Computed properties of HfZrTa2Te8 (P2/m)

The starting structure is that of ZrTaTe4 (P-3m1), with half of the Zr replaced by Hf in one ordered arrangement.

How was it computed?
Structure relaxed by r2SCAN+D3(BJ) in the program VASP. Relaxed separately: PBE+D3(BJ) (VASP).

Computing times, on virtual CPUs of a shared server
Method | k-points | One run
r2SCAN+D3(BJ) (VASP) | 5×9×3 | not given
r2SCAN+D3(BJ) (GPAW) | 5×9×3 | 5.1 min on 8 CPUs
PBE+D3(BJ) (VASP) | 5×9×3 | not given
One run is the wall time to compute the 12-atom cell from scratch, at fixed geometry with those k-points, plus any analysis of its bands, orbitals and charges, which differs between methods.

The density of states is a broadened average over interpolated bands, and can be 20% or more from the value at the Fermi level itself.

What does the calculation predict?
Property | r2SCAN+D3(BJ) | PBE+D3(BJ)
Formation energy (eV/atom) | −0.678 | −0.564
Volume per atom (Å³) | 28.73 | 26.72
Density of states within 0.4 eV of E_F (states/eV per atom) | 0.43 | 0.48

It has no band gap in r2SCAN+D3(BJ), and the states at the Fermi level are mainly Ta d and Te p.

Where are the atoms?
The crystal is monoclinic (P2/m). Its primitive cell in extended XYZ format, in Å:
12
Lattice="0 0.007 6.6329 3.8325 0 0 0 13.5606 0.0151" pbc="T T T"
Zr 1.916 6.784 3.324
Te 0 11.823 2.227
Te 0 4.957 2.202
Te 1.916 8.594 1.096
Te 1.916 1.74 1.105
Te 1.916 11.828 5.543
Te 1.916 4.973 5.552
Te 0 8.611 4.446
Te 0 1.745 4.421
Hf 0 6.78 0.008
Ta 0 0 0
Ta 1.916 0.003 3.316